Relaxed structures: InBPSb

A uniaxial stress strained InBPSb along [1-100]. Positive strain is tensile. Indices refer to the conventional cell of the ordered crystal (P3m1). The atoms and the rest of the lattice relaxed, so that the only stress is the imposed one.

InBPSb (P3m1), -1.2% uniaxial strain along [1-100], relaxed in r2SCAN (VASP):
{"group": "Cm", "cell": {"a": 6.678, "b": 3.916, "c": 6.636, "beta": 90.08}, "sites": [["B", "2a", 0.3334, 0, 0.4859], ["In", "2a", 0.1673, 0.5, 0.025], ["P", "2a", 0.3318, 0, 0.1878], ["Sb", "2a", 0.1676, 0.5, 0.6013]]}

InBPSb (P3m1), -1.2% uniaxial strain along [1-100], relaxed in PBEsol (VASP):
{"group": "Cm", "cell": {"a": 6.634, "b": 3.891, "c": 6.606, "beta": 90.08}, "sites": [["B", "2a", 0.1668, 0.5, 0.513], ["In", "2a", 0.3327, 0, 0.9762], ["P", "2a", 0.1682, 0.5, 0.8116], ["Sb", "2a", 0.3323, 0, 0.3993]]}

InBPSb (P3m1), -2.4% uniaxial strain along [1-100], relaxed in r2SCAN (VASP):
{"group": "Cm", "cell": {"a": 6.597, "b": 3.93, "c": 6.643, "beta": 90.16}, "sites": [["B", "2a", 0.3334, 0, 0.4859], ["In", "2a", 0.1678, 0.5, 0.0244], ["P", "2a", 0.33, 0, 0.1883], ["Sb", "2a", 0.1687, 0.5, 0.6014]]}

InBPSb (P3m1), -2.4% uniaxial strain along [1-100], relaxed in PBEsol (VASP):
{"group": "Cm", "cell": {"a": 6.553, "b": 3.906, "c": 6.614, "beta": 90.16}, "sites": [["B", "2a", 0.3331, 0, 0.487], ["In", "2a", 0.1679, 0.5, 0.0232], ["P", "2a", 0.3299, 0, 0.1891], ["Sb", "2a", 0.1691, 0.5, 0.6008]]}

InBPSb (P3m1), -3.6% uniaxial strain along [1-100], relaxed in r2SCAN (VASP):
{"group": "Cm", "cell": {"a": 6.516, "b": 3.946, "c": 6.65, "beta": 90.25}, "sites": [["B", "2a", 0.1666, 0.5, 0.5142], ["In", "2a", 0.3316, 0, 0.9762], ["P", "2a", 0.1719, 0.5, 0.8111], ["Sb", "2a", 0.3299, 0, 0.3986]]}

InBPSb (P3m1), -3.6% uniaxial strain along [1-100], relaxed in PBEsol (VASP):
{"group": "Cm", "cell": {"a": 6.473, "b": 3.924, "c": 6.623, "beta": 90.24}, "sites": [["B", "2a", 0.1668, 0.5, 0.5131], ["In", "2a", 0.3317, 0, 0.9775], ["P", "2a", 0.1725, 0.5, 0.8103], ["Sb", "2a", 0.329, 0, 0.3991]]}

InBPSb (P3m1), -3.6% uniaxial strain along [1-100], other dimensions held, relaxed in r2SCAN (VASP):
{"group": "Cm", "cell": {"a": 6.516, "b": 3.902, "c": 6.629, "beta": 90.0}, "sites": [["B", "2a", 0.3332, 0, 0.4862], ["In", "2a", 0.1685, 0.5, 0.023], ["P", "2a", 0.3294, 0, 0.1892], ["Sb", "2a", 0.169, 0.5, 0.6016]]}

InBPSb (P3m1), -3.6% uniaxial strain along [1-100], other dimensions held, relaxed in PBEsol (VASP):
{"group": "Cm", "cell": {"a": 6.473, "b": 3.877, "c": 6.598, "beta": 90.0}, "sites": [["B", "2a", 0.3329, 0, 0.4873], ["In", "2a", 0.1685, 0.5, 0.0216], ["P", "2a", 0.3291, 0, 0.19], ["Sb", "2a", 0.1695, 0.5, 0.601]]}
